Relaxed structures: CaMgTl2Cl6

In CaMgTl2Cl6, a fraction x of the Cl atoms was replaced by Br. Every composition used one cell of 10 atoms with 6 of these sites, and the atoms and the lattice relaxed.

CaMgTl2Cl6 (R-3), relaxed in PBEsol (our DFT code):
{"group": "R-3", "cell": {"a": 7.276, "c": 17.213}, "sites": [["Ca", "3a", 0, 0, 0], ["Cl", "18f", 0.0186, 0.4436, 0.2496], ["Mg", "3b", 0, 0, 0.5], ["Tl", "6c", 0, 0, 0.2641]]}

CaMgTl2Cl6 (R-3), relaxed in LDA (SIESTA):
{"group": "R-3", "cell": {"a": 7.201, "c": 16.679}, "sites": [["Ca", "3a", 0, 0, 0], ["Cl", "18f", 0.0179, 0.4398, 0.25], ["Mg", "3b", 0, 0, 0.5], ["Tl", "6c", 0, 0, 0.257]]}

CaMgTl2Br5Cl (P1), relaxed in r2SCAN (our DFT code):
10
Lattice="3.9301 1.97 6.1318 -3.7658 2.0354 6.0043 0.139 -4.5418 6.2649" pbc="T T T"
Tl 0.057 -0.262 4.723
Ca 0.165 -4.471 6.299
Cl 0.644 -2.067 7.459
Br -1.916 0.622 7.701
Br 1.8 1.405 7.924
Mg 0.172 -0.317 9.145
Br -1.491 -1.959 10.432
Br 2.258 -1.191 10.637
Br -0.368 1.538 10.961
Tl 0.183 -0.253 13.788

CaMgTl2Br6 (R-3), relaxed in r2SCAN (our DFT code):
{"group": "R-3", "cell": {"a": 7.758, "c": 18.427}, "sites": [["Br", "18f", 0.0174, 0.4363, 0.2495], ["Ca", "3a", 0, 0, 0], ["Mg", "3b", 0, 0, 0.5], ["Tl", "6c", 0, 0, 0.268]]}

CaMgTl2Br6 (R-3), relaxed in LDA (SIESTA):
{"group": "R-3", "cell": {"a": 7.621, "c": 17.528}, "sites": [["Br", "18f", 0.0178, 0.4283, 0.2506], ["Ca", "3a", 0, 0, 0], ["Mg", "3b", 0, 0, 0.5], ["Tl", "6c", 0, 0, 0.2655]]}
